Relaxed structures: RuO2

The amount of Cl in RuO2 was varied, by putting it in place of one O atom in cells of 24, 12 and 6 atoms. In each cell the atoms and the lattice relaxed.

Cl substituting for O in RuO2 (P42/mnm), 6.25% Cl, relaxed in PBEsol (VASP):
{"group": "Imm2", "cell": {"a": 6.306, "b": 12.472, "c": 6.519}, "sites": [["Cl", "2a", 0, 0, 0.2064], ["O", "2a", 0, 0, 0.8247], ["O", "2b", 0, 0.5, 0.1877], ["O", "2b", 0, 0.5, 0.8014], ["O", "4d", 0, 0.2534, 0.1924], ["O", "4d", 0, 0.2568, 0.7941], ["O", "8e", 0.192, 0.3738, 0.4896], ["O", "8e", 0.194, 0.1255, 0.5127], ["Ru", "2a", 0, 0, 0.5432], ["Ru", "2b", 0, 0.5, 0.4916], ["Ru", "4d", 0, 0.1357, 0.99], ["Ru", "4d", 0, 0.2502, 0.4959], ["Ru", "4d", 0, 0.3769, 0.9956]]}

Cl substituting for O in RuO2 (P42/mnm), 12.5% Cl, relaxed in PBEsol (VASP):
12
Lattice="4.6136 -0.1523 3.127 -0.1523 4.6136 3.127 -4.6136 0.1523 3.127" pbc="T T T"
O -0.901 0.901 1.564
O 1.361 1.384 3.112
O -3.252 1.537 3.142
O -1.537 3.252 3.142
Ru -0.075 4.537 3.234
Cl -0.973 0.973 4.691
Ru 2.282 2.18 4.691
Ru -2.575 2.575 4.691
O 0.885 3.576 4.691
Ru -0.075 4.537 6.147
O -1.537 3.252 6.239
O 0.718 3.744 7.818

Cl substituting for O in RuO2 (P42/mnm), 25% Cl, relaxed in PBEsol (VASP):
6
Lattice="0 0 3.1381 4.7963 -0.3444 0 -0.3444 4.7963 0" pbc="T T T"
O 1.339 1.387 0
O 3.065 3.113 0
Ru -0.165 4.617 0
Cl 3.757 0.695 1.569
Ru 2.074 2.378 1.569
O 0.715 3.737 1.569
